Hexagonal ScAuZn from first principles

This crystal was derived from ScAuGe (P63mc) by replacing Ge by Zn.

The geometry is from PBE (VASP, 520 eV cutoff) under symmetry constraints. Values from the machine-learned potential PET-MAD-S 1.6 follow a separate relaxation.

Computing times, on virtual CPUs of a shared server
Method | k-points | One run
PBE (VASP) | 10×10×5 | 1.7 min on 1 CPU
PET-MAD-S 1.6 | n/a | under 1 s on 1 CPU
One run is the wall time to compute the 6-atom cell from scratch, at fixed geometry with those k-points, plus any analysis of its bands, orbitals and charges, which differs between methods.

The density of states is a broadened average over interpolated bands, and can be 20% or more from the value at the Fermi level itself.

Property | Method and value
Formation energy (eV/atom) | PBE gives −0.621, PET-MAD-S 1.6 gives −0.678
Volume per atom (Å³) | PBE gives 18.20, PET-MAD-S 1.6 gives 17.81
Bulk modulus (GPa) | PET-MAD-S 1.6 gives 102
Density of states at E_F (states/eV per atom) | PBE gives 0.55

It has no band gap in PBE.

At 0 K, PET-MAD-S 1.6 finds it unstable, with imaginary vibration in a supercell of 48 atoms (down to 45i cm⁻¹).

The crystal is hexagonal (P63/mmc). Its primitive cell in extended XYZ format, in Å:
6
Lattice="4.5003 0 0 -2.2502 3.8974 0 0 0 6.2272" pbc="T T T"
Sc 0 0 6.226
Sc 0 0 3.112
Zn 0 2.598 1.555
Zn 2.25 1.299 4.669
Au 0 2.598 4.669
Au 2.25 1.299 1.555